Magnetic moments of Fe3ZnSi6 (R-3m)

The starting structure is that of Ni3AuSi6 (R-3m), with Ni replaced by Fe, and Au replaced by Zn.

VASP relaxed the atoms and the lattice in PBE, with PBE PAW potentials (Si, Fe_pv, Zn), a 520 eV cutoff, Gaussian smearing of 0.1 eV and 8×8×8 k-points along the computed cell's own vectors. The spins are collinear and spin–orbit coupling is left out, so no moment has an orbital part. An atom's moment is the part within a sphere round it, so the atoms' moments needn't add up to the cell's. In a test, a search of spin orders like the one below ended with antiparallel spins for three in four known antiferromagnets, and with parallel ones for seven in eight ferromagnets.

Computing times, on virtual CPUs of a shared Intel Xeon server
Method | k-points | Work | Runs | Total CPU time
PBE (VASP) | 8×8×8 | 1 cell of 10 atoms, relaxed | 7 | 11 h
A total includes any relaxation, mostly from another method's geometry, and further runs for band edges, spin states, other properties or references, whose cells and meshes can differ.

A machine-learned potential finds that the relaxed structure, once disturbed, distorts and gains about 41 meV per atom or more. The PBE formation energy is against the pure elements, each relaxed by the same method, and has no fitted corrections. In a test on known compounds, such values lay typically 0.05 eV per atom from measured enthalpies, and over 0.18 in one case of ten. It doesn't show whether the crystal is stable against other compounds.

The crystal is trigonal, R-3m (No. 166, hexagonal axes), with a = 3.753 Å, c = 34.306 Å. These and the sites are of the conventional cell, and the computed one has 10 atoms.

Element | Site | Position | Spin moment in PBE (μB)
Si | 6c | 0, 0, 0.2799 | 0.00
Si | 6c | 0, 0, 0.4320 | 0.00
Si | 6c | 0, 0, 0.1398 | 0.00
Fe | 3b | 0, 0, 1/2 | 0.15
Fe | 6c | 0, 0, 0.0701 | 0.02
Zn | 3a | 0, 0, 0 | 0.00

Net spin moment of the 10-atom cell: PBE gives 0.22 μB
Formation energy: PBE gives −0.214 eV/atom
Volume: PBE gives 13.95 Å³ per atom

In PBE the state given has parallel spins, and no gap or one of under 0.1 eV. Its spins started with sizes of 3 μB on Fe. The crystal was first relaxed from a start with parallel spins, and two other patterns of signs were then tried at that geometry. The first state is the one given. The nearest other had no atom with a moment of 0.1 μB or more, with a net moment of 0.00 μB for this cell, and lay within 1 meV per atom of Fe of it, above or below. So small a difference leaves the true order open. The relaxation kept the symmetry of the atoms and their starting spins. Any distortions of under 0.02 Å were then averaged out.